Computed properties of Hf2Ni4ZnAl (P-3m1)

The starting structure is a calculated one from the Open Quantum Materials Database.

Method
We optimised the atoms and lattice with plane-wave r2SCAN in our DFT code, keeping the symmetry. We then ran the hybrid HSE06 (our DFT code) on the result. For comparison we relaxed it with PBEsol (our DFT code) and the machine-learned potential PET-OMat-S.

Computing times, on virtual CPUs of a shared AMD EPYC server
Method | k-points | One run
r2SCAN (our DFT code) | 11×11×5 | 64 s on 1 CPU
r2SCAN (VASP) | 11×11×5 | not given
PBEsol (our DFT code) | 11×11×5 | 47 s on 1 CPU
r2SCAN+rVV10 (our DFT code) | 11×11×5 | 34 s on 1 CPU
HSE06 (our DFT code) | 10×10×5 | 50 s on 8 CPUs
PET-OMat-S | n/a | under 1 s on 1 CPU
One run is the wall time to compute the 8-atom cell from scratch, at fixed geometry with those k-points, plus any analysis of its bands, orbitals and charges, which differs between methods.

The properties listed below are for a state with no moment on Ni. HSE06 tends to make a metal's bands too wide and its moments too large, so a GGA is often nearer to measurement. The density of states is a broadened average over interpolated bands, and can be 20% or more from the value at the Fermi level itself.

Structure
The crystal is trigonal (P-3m1). Its primitive cell in POSCAR format:
Hf2Ni4ZnAl
1.0
4.0451 0 0
-2.0226 3.5032 0
0 0 7.9675
Al Ni Zn Hf
1 4 1 2
Direct
0 0 0.5
0.3333 0.6667 0.5853
0.6667 0.3333 0.4147
0.3333 0.6667 0.9137
0.6667 0.3333 0.0863
0 0 0
0.3333 0.6667 0.2485
0.6667 0.3333 0.7515

Properties
Property | Method and value
Formation energy (eV/atom) | r2SCAN gives −0.538, PBEsol gives −0.547, PET-OMat-S gives −0.550
Volume per atom (Å³) | r2SCAN gives 14.11, PBEsol gives 13.94, PET-OMat-S gives 14.35
Bulk modulus (GPa) | PBEsol gives 169, PET-OMat-S gives 154
Density of states at E_F (states/eV per atom) | r2SCAN gives 0.62, HSE06 gives 0.52, PBEsol gives 0.65
Shear modulus (GPa) | PBEsol gives 64, PET-OMat-S gives 61
Debye temperature from elasticity (K) | PBEsol gives 349, PET-OMat-S gives 342
Highest phonon at Γ (cm⁻¹) | PBEsol gives 365, PET-OMat-S gives 356

It has no band gap in r2SCAN, and the states at the Fermi level are mainly Hf d and Ni d. It has none in HSE06 either.

Stability
At 0 K, PBEsol finds no imaginary vibration at the zone centre.